Relaxed structures: Li2CuO2

The amount of F in Li2CuO2 was varied, by putting it in place of one O atom in cells of 25 and 10 atoms. In each cell the atoms and the lattice relaxed.

F substituting for O in Li2CuO2 (Immm), 10% F, spin-polarized, relaxed in PBE (VASP):
25
Lattice="4.4121 -1.86 -4.6856 -4.4121 1.86 -4.6856 5.883 3.7204 0" pbc="T T T"
O 4.4 1.851 -8.042
F 1.471 1.86 -7.702
Li 1.428 -0.036 -7.381
Li 4.412 3.72 -7.436
Li 5.87 1.839 -6.646
Li -0.068 1.861 -6.589
Li 3.01 1.859 -6.589
O 2.857 -0.018 -6.12
O 2.968 3.737 -6.04
O 5.856 3.703 -6.04
Cu 4.32 -0.008 -4.781
Cu 1.464 -0.009 -4.705
Cu 1.477 3.729 -4.705
Cu 4.412 3.72 -4.687
O 0.018 0.012 -3.35
O 2.953 0.009 -3.356
O 2.923 3.708 -3.35
Li -0.028 1.859 -2.752
Li 2.97 1.861 -2.752
Li 5.926 1.897 -2.696
Li 1.484 0.021 -1.961
Li 4.412 3.72 -2.008
O 4.496 1.878 -1.434
O 1.471 1.86 -1.235
Cu 3.033 1.868 -0.095

F substituting for O in Li2CuO2 (Immm), 25% F, spin-polarized, relaxed in PBE (VASP):
10
Lattice="3.0032 3.7111 0 3.0136 -3.7194 0 -1.5016 -1.8556 -4.7289" pbc="T T T"
O 3.008 -0.004 -3.438
F 0 0 -3.034
Li 0.027 -1.886 -2.765
Li 2.986 -1.833 -2.765
Li 1.561 0.015 -1.942
Li 4.456 -0.023 -1.942
O 1.507 -1.86 -1.551
O 1.502 1.856 -1.231
Cu 2.912 -1.866 -0.124
Cu 3.105 1.857 -0.124
